Relaxed structures: BN

Hydrostatic pressure was applied to BN. The atoms and the lattice relaxed at each pressure.

BN (P63/mmc), at 6 GPa, relaxed in r2SCAN+rVV10 (VASP):
{"group": "P6_3/mmc", "cell": {"a": 2.491, "c": 5.903}, "sites": [["B", "2c", "1/3", "2/3", 0.25], ["N", "2d", "1/3", "2/3", 0.75]]}

BN (P63/mmc), at 6 GPa, relaxed in rev-vdW-DF2 (Quantum ESPRESSO):
{"group": "P6_3/mmc", "cell": {"a": 2.501, "c": 5.909}, "sites": [["B", "2c", "1/3", "2/3", 0.25], ["N", "2d", "1/3", "2/3", 0.75]]}

BN (P63/mmc), at 6 GPa, relaxed in LDA (ABINIT):
{"group": "P6_3/mmc", "cell": {"a": 2.479, "c": 5.815}, "sites": [["B", "2c", "1/3", "2/3", 0.25], ["N", "2d", "1/3", "2/3", 0.75]]}
